Relaxed structures: MgGa2GeN4

In MgGa2GeN4, one N atom in 20 was replaced by P or S. All runs used one cell of 40 atoms, in which the atoms and the lattice relaxed.

S substituting for N in MgGa2GeN4 (I-42m), 1 in 20, relaxed in r2SCAN:
40
Lattice="2.3092 6.9556 4.4772 -6.9403 2.3085 -4.455 -2.3236 -6.9414 4.4626" pbc="T T T"
Ga -7.1 -0.203 -2.42
Ga -4.429 2.466 -2.413
N -8.066 -1.243 -1.11
S -5.815 1.181 -1.111
N -3.344 3.399 -1.113
Ge -6.946 -2.28 -0.013
Ge -2.308 2.314 0.034
Mg -4.638 4.587 -0.024
Mg -4.441 -0.185 0.236
N -8.015 -3.362 1.089
N -1.275 -1.252 1.079
N -1.239 3.396 1.133
N -3.388 5.835 1.073
N -5.895 -1.259 1.171
N -3.364 1.267 1.182
N -5.893 3.44 1.2
Ga 0.013 2.329 2.215
Ga -2.327 4.632 2.223
Ga -4.607 -2.312 2.259
Ga -6.953 0.002 2.261
Ga -2.286 0.003 2.257
Ga -4.637 2.33 2.263
N -3.547 -1.055 3.34
N -1.081 1.112 3.346
N 1.071 3.547 3.342
N -3.579 3.6 3.345
N -1.089 5.678 3.348
N -3.594 -5.708 3.368
N -5.71 1.081 3.352
Mg -2.323 2.363 4.426
Ge -0.017 4.603 4.446
Mg -2.329 -2.291 4.49
Ge -4.635 0.007 4.453
Mg -6.954 2.317 4.48
Ge -0.168 0.167 4.656
N -3.528 1.081 5.545
N -1.095 3.567 5.596
N -1.13 -1.05 5.659
Ga -2.374 0.019 6.749
Ga -0.067 2.337 6.75

S substituting for N in MgGa2GeN4 (I-42m), 1 in 20, relaxed in PBEsol:
40
Lattice="2.3123 6.9621 4.475 -6.9459 2.3096 -4.4531 -2.3265 -6.948 4.4605" pbc="T T T"
Ga -7.107 -0.204 -2.42
Ga -4.432 2.468 -2.413
N -8.075 -1.243 -1.111
S -5.815 1.177 -1.113
N -3.347 3.403 -1.114
Ge -6.953 -2.282 -0.014
Ge -2.309 2.316 0.034
Mg -4.642 4.59 -0.025
Mg -4.442 -0.188 0.243
N -8.024 -3.367 1.09
N -1.276 -1.25 1.08
N -1.239 3.4 1.135
N -3.391 5.838 1.073
N -5.901 -1.26 1.174
N -3.367 1.269 1.186
N -5.895 3.444 1.201
Ga 0.014 2.331 2.215
Ga -2.33 4.637 2.222
Ga -4.611 -2.315 2.258
Ga -6.959 0.002 2.26
Ga -2.287 0.002 2.257
Ga -4.641 2.332 2.263
N -3.549 -1.057 3.336
N -5.716 1.083 3.348
N -1.08 1.112 3.341
N -3.582 3.602 3.341
N 1.074 3.551 3.339
N -1.092 5.684 3.343
N -3.597 -5.716 3.364
Mg -2.324 2.365 4.422
Ge -0.018 4.607 4.443
Mg -2.332 -2.293 4.488
Ge -4.64 0.007 4.451
Mg -6.959 2.318 4.478
Ge -0.164 0.163 4.653
N -3.528 1.082 5.543
N -1.097 3.568 5.595
N -1.133 -1.052 5.659
Ga -2.376 0.019 6.747
Ga -0.068 2.339 6.747

S substituting for N in MgGa2GeN4 (I-42m), 1 in 20, relaxed in r2SCAN+rVV10:
40
Lattice="2.3053 6.9438 4.4681 -6.9289 2.305 -4.4463 -2.3194 -6.9299 4.4537" pbc="T T T"
Ga -7.088 -0.203 -2.417
Ga -4.421 2.462 -2.41
N -8.054 -1.239 -1.107
S -5.804 1.178 -1.109
N -3.34 3.395 -1.111
Ge -6.935 -2.275 -0.013
Ge -2.305 2.31 0.034
Mg -4.631 4.579 -0.024
Mg -4.433 -0.185 0.238
N -8.004 -3.358 1.086
N -1.272 -1.247 1.076
N -1.236 3.392 1.13
N -3.383 5.824 1.069
N -5.885 -1.256 1.17
N -3.359 1.265 1.181
N -5.881 3.436 1.198
Ga 0.013 2.325 2.21
Ga -2.324 4.625 2.217
Ga -4.599 -2.308 2.255
Ga -6.941 0.002 2.257
Ga -2.281 0.003 2.252
Ga -4.629 2.327 2.259
N -3.539 -1.054 3.333
N -5.701 1.081 3.345
N -1.079 1.111 3.338
N 1.07 3.54 3.336
N -3.573 3.593 3.338
N -1.089 5.669 3.341
N -3.587 -5.7 3.361
Ge -4.627 0.007 4.444
Mg -2.319 2.36 4.416
Ge -0.018 4.594 4.436
Mg -2.325 -2.287 4.481
Mg -6.942 2.313 4.47
Ge -0.168 0.167 4.648
N -3.519 1.08 5.533
N -1.129 -1.05 5.648
N -1.095 3.559 5.585
Ga -2.37 0.019 6.736
Ga -0.067 2.333 6.737
